Relaxed structures: HfZrCN

In HfZrCN, one N atom in 9 (site 1 of 3) was replaced by O, S or Cl. All runs used one cell of 36 atoms, in which the atoms and the lattice relaxed.

HfZrCN (P3m1), relaxed in r2SCAN+D3(BJ)-ATM:
{"group": "P3m1", "cell": {"a": 3.263, "c": 15.969}, "sites": [["C", "1a", 0, 0, 0.4993], ["C", "1a", 0, 0, 0.9932], ["C", "1b", "1/3", "2/3", 0.169], ["Hf", "1a", 0, 0, 0.7484], ["Hf", "1b", "1/3", "2/3", 0.4201], ["Hf", "1b", "1/3", "2/3", 0.917], ["N", "1b", "1/3", "2/3", 0.6733], ["N", "1c", "2/3", "1/3", 0.3368], ["N", "1c", "2/3", "1/3", 0.8285], ["Zr", "1a", 0, 0, 0.2489], ["Zr", "1c", "2/3", "1/3", 0.0818], ["Zr", "1c", "2/3", "1/3", 0.5837]]}

O substituting for N (site 1 of 3) in HfZrCN (P3m1), 1 in 9, relaxed in r2SCAN:
{"group": "P31m", "cell": {"a": 5.669, "c": 15.998}, "sites": [["C", "3c", 0, 0.3342, 0.8309], ["C", "3c", 0, 0.6662, 0.5007], ["C", "3c", 0, 0.6674, 0.0073], ["Hf", "3c", 0, 0.3327, 0.5797], ["Hf", "3c", 0, 0.3455, 0.082], ["Hf", "3c", 0, 0.6513, 0.2534], ["N", "1a", 0, 0, 0.663], ["N", "2b", "1/3", "2/3", 0.1703], ["N", "2b", "1/3", "2/3", 0.663], ["N", "3c", 0, 0.3321, 0.3264], ["O", "1a", 0, 0, 0.1748], ["Zr", "1a", 0, 0, 0.4138], ["Zr", "1a", 0, 0, 0.9194], ["Zr", "2b", "1/3", "2/3", 0.417], ["Zr", "2b", "1/3", "2/3", 0.9171], ["Zr", "3c", 0, 0.667, 0.751]]}

O substituting for N (site 1 of 3) in HfZrCN (P3m1), 1 in 9, relaxed in PBEsol:
{"group": "P31m", "cell": {"a": 5.63, "c": 15.872}, "sites": [["C", "3c", 0, 0.3341, 0.8313], ["C", "3c", 0, 0.6664, 0.5003], ["C", "3c", 0, 0.6673, 0.0064], ["Hf", "3c", 0, 0.3328, 0.5803], ["Hf", "3c", 0, 0.3449, 0.0828], ["Hf", "3c", 0, 0.6518, 0.2528], ["N", "1a", 0, 0, 0.6635], ["N", "2b", "1/3", "2/3", 0.1696], ["N", "2b", "1/3", "2/3", 0.6635], ["N", "3c", 0, 0.3323, 0.3276], ["O", "1a", 0, 0, 0.1739], ["Zr", "1a", 0, 0, 0.4137], ["Zr", "1a", 0, 0, 0.9193], ["Zr", "2b", "1/3", "2/3", 0.4168], ["Zr", "2b", "1/3", "2/3", 0.9172], ["Zr", "3c", 0, 0.667, 0.7504]]}

O substituting for N (site 1 of 3) in HfZrCN (P3m1), 1 in 9, relaxed in r2SCAN+D3(BJ)-ATM:
{"group": "P31m", "cell": {"a": 5.658, "c": 15.963}, "sites": [["C", "3c", 0, 0.3341, 0.8309], ["C", "3c", 0, 0.6663, 0.5007], ["C", "3c", 0, 0.6674, 0.0073], ["Hf", "3c", 0, 0.3327, 0.5797], ["Hf", "3c", 0, 0.3453, 0.0821], ["Hf", "3c", 0, 0.6515, 0.2533], ["N", "1a", 0, 0, 0.6631], ["N", "2b", "1/3", "2/3", 0.1703], ["N", "2b", "1/3", "2/3", 0.6631], ["N", "3c", 0, 0.332, 0.3265], ["O", "1a", 0, 0, 0.1746], ["Zr", "1a", 0, 0, 0.4138], ["Zr", "1a", 0, 0, 0.9194], ["Zr", "2b", "1/3", "2/3", 0.4169], ["Zr", "2b", "1/3", "2/3", 0.9171], ["Zr", "3c", 0, 0.667, 0.751]]}

O substituting for N (site 1 of 3) in HfZrCN (P3m1), 1 in 9, relaxed in HSE06:
{"group": "P31m", "cell": {"a": 5.654, "c": 15.95}, "sites": [["C", "3c", 0, 0.3342, 0.8308], ["C", "3c", 0, 0.6662, 0.5004], ["C", "3c", 0, 0.6674, 0.0064], ["Hf", "3c", 0, 0.3327, 0.5798], ["Hf", "3c", 0, 0.3454, 0.0817], ["Hf", "3c", 0, 0.6514, 0.2536], ["N", "1a", 0, 0, 0.6636], ["N", "2b", "1/3", "2/3", 0.1701], ["N", "2b", "1/3", "2/3", 0.6636], ["N", "3c", 0, 0.3323, 0.3273], ["O", "1a", 0, 0, 0.1747], ["Zr", "1a", 0, 0, 0.4138], ["Zr", "1a", 0, 0, 0.9191], ["Zr", "2b", "1/3", "2/3", 0.4169], ["Zr", "2b", "1/3", "2/3", 0.9169], ["Zr", "3c", 0, 0.667, 0.7513]]}

S substituting for N (site 1 of 3) in HfZrCN (P3m1), 1 in 9, relaxed in r2SCAN:
{"group": "P31m", "cell": {"a": 5.712, "c": 16.142}, "sites": [["C", "3c", 0, 0.3342, 0.8287], ["C", "3c", 0, 0.6659, 0.503], ["C", "3c", 0, 0.6709, 0.003], ["Hf", "3c", 0, 0.3322, 0.5808], ["Hf", "3c", 0, 0.3541, 0.0768], ["Hf", "3c", 0, 0.6354, 0.2589], ["N", "1a", 0, 0, 0.663], ["N", "2b", "1/3", "2/3", 0.1709], ["N", "2b", "1/3", "2/3", 0.663], ["N", "3c", 0, 0.325, 0.3315], ["S", "1a", 0, 0, 0.1712], ["Zr", "1a", 0, 0, 0.4159], ["Zr", "1a", 0, 0, 0.9161], ["Zr", "2b", "1/3", "2/3", 0.4203], ["Zr", "2b", "1/3", "2/3", 0.9138], ["Zr", "3c", 0, 0.6672, 0.75]]}

S substituting for N (site 1 of 3) in HfZrCN (P3m1), 1 in 9, relaxed in PBEsol:
{"group": "P31m", "cell": {"a": 5.67, "c": 16.01}, "sites": [["C", "3c", 0, 0.3341, 0.8291], ["C", "3c", 0, 0.666, 0.5026], ["C", "3c", 0, 0.6711, 0.0022], ["Hf", "3c", 0, 0.3324, 0.5814], ["Hf", "3c", 0, 0.3541, 0.0777], ["Hf", "3c", 0, 0.6369, 0.2581], ["N", "1a", 0, 0, 0.6634], ["N", "2b", "1/3", "2/3", 0.1702], ["N", "2b", "1/3", "2/3", 0.6635], ["N", "3c", 0, 0.3258, 0.3324], ["S", "1a", 0, 0, 0.1708], ["Zr", "1a", 0, 0, 0.416], ["Zr", "1a", 0, 0, 0.9159], ["Zr", "2b", "1/3", "2/3", 0.4201], ["Zr", "2b", "1/3", "2/3", 0.914], ["Zr", "3c", 0, 0.6671, 0.7494]]}

S substituting for N (site 1 of 3) in HfZrCN (P3m1), 1 in 9, relaxed in r2SCAN+D3(BJ)-ATM:
{"group": "P31m", "cell": {"a": 5.699, "c": 16.106}, "sites": [["C", "3c", 0, 0.3342, 0.8287], ["C", "3c", 0, 0.666, 0.5029], ["C", "3c", 0, 0.671, 0.0029], ["Hf", "3c", 0, 0.3322, 0.5808], ["Hf", "3c", 0, 0.354, 0.0769], ["Hf", "3c", 0, 0.6357, 0.2588], ["N", "1a", 0, 0, 0.663], ["N", "2b", "1/3", "2/3", 0.1708], ["N", "2b", "1/3", "2/3", 0.6631], ["N", "3c", 0, 0.325, 0.3316], ["S", "1a", 0, 0, 0.1712], ["Zr", "1a", 0, 0, 0.4159], ["Zr", "1a", 0, 0, 0.9161], ["Zr", "2b", "1/3", "2/3", 0.4202], ["Zr", "2b", "1/3", "2/3", 0.9138], ["Zr", "3c", 0, 0.6672, 0.7499]]}

S substituting for N (site 1 of 3) in HfZrCN (P3m1), 1 in 9, relaxed in HSE06:
{"group": "P31m", "cell": {"a": 5.696, "c": 16.092}, "sites": [["C", "3c", 0, 0.3342, 0.8286], ["C", "3c", 0, 0.666, 0.5027], ["C", "3c", 0, 0.6709, 0.0022], ["Hf", "3c", 0, 0.3322, 0.5809], ["Hf", "3c", 0, 0.354, 0.0766], ["Hf", "3c", 0, 0.6358, 0.2591], ["N", "1a", 0, 0, 0.6635], ["N", "2b", "1/3", "2/3", 0.1707], ["N", "2b", "1/3", "2/3", 0.6636], ["N", "3c", 0, 0.3252, 0.3322], ["S", "1a", 0, 0, 0.1712], ["Zr", "1a", 0, 0, 0.4158], ["Zr", "1a", 0, 0, 0.9158], ["Zr", "2b", "1/3", "2/3", 0.4202], ["Zr", "2b", "1/3", "2/3", 0.9136], ["Zr", "3c", 0, 0.6671, 0.7503]]}

Cl substituting for N (site 1 of 3) in HfZrCN (P3m1), 1 in 9, relaxed in r2SCAN:
{"group": "P31m", "cell": {"a": 5.72, "c": 16.142}, "sites": [["C", "3c", 0, 0.3348, 0.8286], ["C", "3c", 0, 0.666, 0.5029], ["C", "3c", 0, 0.6735, 0.0034], ["Cl", "1a", 0, 0, 0.1732], ["Hf", "3c", 0, 0.332, 0.5812], ["Hf", "3c", 0, 0.3651, 0.0757], ["Hf", "3c", 0, 0.6216, 0.2601], ["N", "1a", 0, 0, 0.663], ["N", "2b", "1/3", "2/3", 0.1695], ["N", "2b", "1/3", "2/3", 0.6629], ["N", "3c", 0, 0.3187, 0.331], ["Zr", "1a", 0, 0, 0.4152], ["Zr", "1a", 0, 0, 0.917], ["Zr", "2b", "1/3", "2/3", 0.4213], ["Zr", "2b", "1/3", "2/3", 0.9128], ["Zr", "3c", 0, 0.6678, 0.75]]}

Cl substituting for N (site 1 of 3) in HfZrCN (P3m1), 1 in 9, relaxed in PBEsol:
{"group": "P31m", "cell": {"a": 5.678, "c": 16.005}, "sites": [["C", "3c", 0, 0.3346, 0.8291], ["C", "3c", 0, 0.6659, 0.5025], ["C", "3c", 0, 0.6733, 0.0027], ["Cl", "1a", 0, 0, 0.1728], ["Hf", "3c", 0, 0.3322, 0.5816], ["Hf", "3c", 0, 0.3639, 0.0768], ["Hf", "3c", 0, 0.6242, 0.259], ["N", "1a", 0, 0, 0.6635], ["N", "2b", "1/3", "2/3", 0.1691], ["N", "2b", "1/3", "2/3", 0.6634], ["N", "3c", 0, 0.3206, 0.3317], ["Zr", "1a", 0, 0, 0.4152], ["Zr", "1a", 0, 0, 0.9167], ["Zr", "2b", "1/3", "2/3", 0.4209], ["Zr", "2b", "1/3", "2/3", 0.9131], ["Zr", "3c", 0, 0.6677, 0.7494]]}

Cl substituting for N (site 1 of 3) in HfZrCN (P3m1), 1 in 9, relaxed in r2SCAN+D3(BJ)-ATM:
{"group": "P31m", "cell": {"a": 5.707, "c": 16.105}, "sites": [["C", "3c", 0, 0.3348, 0.8287], ["C", "3c", 0, 0.6661, 0.5029], ["C", "3c", 0, 0.6735, 0.0034], ["Cl", "1a", 0, 0, 0.1731], ["Hf", "3c", 0, 0.332, 0.5812], ["Hf", "3c", 0, 0.3648, 0.0759], ["Hf", "3c", 0, 0.6221, 0.26], ["N", "1a", 0, 0, 0.6631], ["N", "2b", "1/3", "2/3", 0.1694], ["N", "2b", "1/3", "2/3", 0.6629], ["N", "3c", 0, 0.3188, 0.331], ["Zr", "1a", 0, 0, 0.4153], ["Zr", "1a", 0, 0, 0.917], ["Zr", "2b", "1/3", "2/3", 0.4211], ["Zr", "2b", "1/3", "2/3", 0.9129], ["Zr", "3c", 0, 0.6678, 0.7499]]}

Cl substituting for N (site 1 of 3) in HfZrCN (P3m1), 1 in 9, relaxed in HSE06:
{"group": "P31m", "cell": {"a": 5.704, "c": 16.091}, "sites": [["C", "3c", 0, 0.3348, 0.8286], ["C", "3c", 0, 0.6661, 0.5025], ["C", "3c", 0, 0.6734, 0.0026], ["Cl", "1a", 0, 0, 0.1731], ["Hf", "3c", 0, 0.332, 0.5813], ["Hf", "3c", 0, 0.3648, 0.0757], ["Hf", "3c", 0, 0.6223, 0.26], ["N", "1a", 0, 0, 0.6636], ["N", "2b", "1/3", "2/3", 0.1692], ["N", "2b", "1/3", "2/3", 0.6635], ["N", "3c", 0, 0.3193, 0.3317], ["Zr", "1a", 0, 0, 0.4152], ["Zr", "1a", 0, 0, 0.9167], ["Zr", "2b", "1/3", "2/3", 0.4213], ["Zr", "2b", "1/3", "2/3", 0.9127], ["Zr", "3c", 0, 0.6678, 0.7502]]}
